Crystal record: CuAgAl2As2I2 (C2)

CuAgAl2As2I2 was built from CuAlAsI (I212121; itself made from CuGaSe2 by substitution) by replacing 50% of the Cu by Ag in an ordered pattern.

The geometry is from PBE (Quantum ESPRESSO, 50 Ry cutoff) under symmetry constraints. Single-point runs followed with the hybrid HSE06 (VASP). Values from the machine-learned potential PET-OMAD-S+D3(BJ) follow a separate relaxation.

Computing times, on virtual CPUs of a shared server
Method | k-points | One run
PBE (Quantum ESPRESSO) | 6×6×6 | 3.8 min on 8 CPUs
mBJ (VASP) | 6×6×6 | not given
HSE06 (VASP) | 3×3×3 | not given
PET-OMAD-S+D3(BJ) | n/a | under 1 s on 1 CPU
One run is the wall time to compute the 8-atom cell from scratch, at fixed geometry with those k-points, plus any analysis of its bands, orbitals and charges, which differs between methods.

The HSE06 k-mesh misses a band edge, which was reached by a step of 0.12 eV along the PBE bands. Spin-orbit coupling is left out of the properties listed below, though the crystal holds I. The formation energy's elemental references include the I2 molecule.

The crystal is monoclinic (C2). Its primitive cell in POSCAR format:
CuAgAl2As2I2
1.0
-3.0053 3.018 6.0274
3.0053 -3.018 6.0274
3.0965 3.1074 -6.0274
Al Ag Cu As I
2 1 1 2 2
Direct
0.4039 0.1539 0.25
0.0912 0.3412 0.75
0.9142 0.6642 0.25
0.595 0.845 0.75
0.7378 0.4968 0.7261
0.2707 0.0117 0.7739
0.0134 0.2332 0.2594
0.4738 0.754 0.2406

Band gap (eV): PBE gives 0.59, HSE06 gives 1.46
Formation energy (eV/atom): PBE gives −0.208, PET-OMAD-S+D3(BJ) gives −0.163
Volume per atom (Å³): PBE gives 28.15, PET-OMAD-S+D3(BJ) gives 25.43
Bulk modulus (GPa): PET-OMAD-S+D3(BJ) gives 51

In PBE the gap is indirect.

At 0 K, PET-OMAD-S+D3(BJ) finds no imaginary vibration in a supercell of 64 atoms. Its PBE energy of mixing from CuAlAsI and AgAlAsI in the I212121 structure is +5 meV/atom.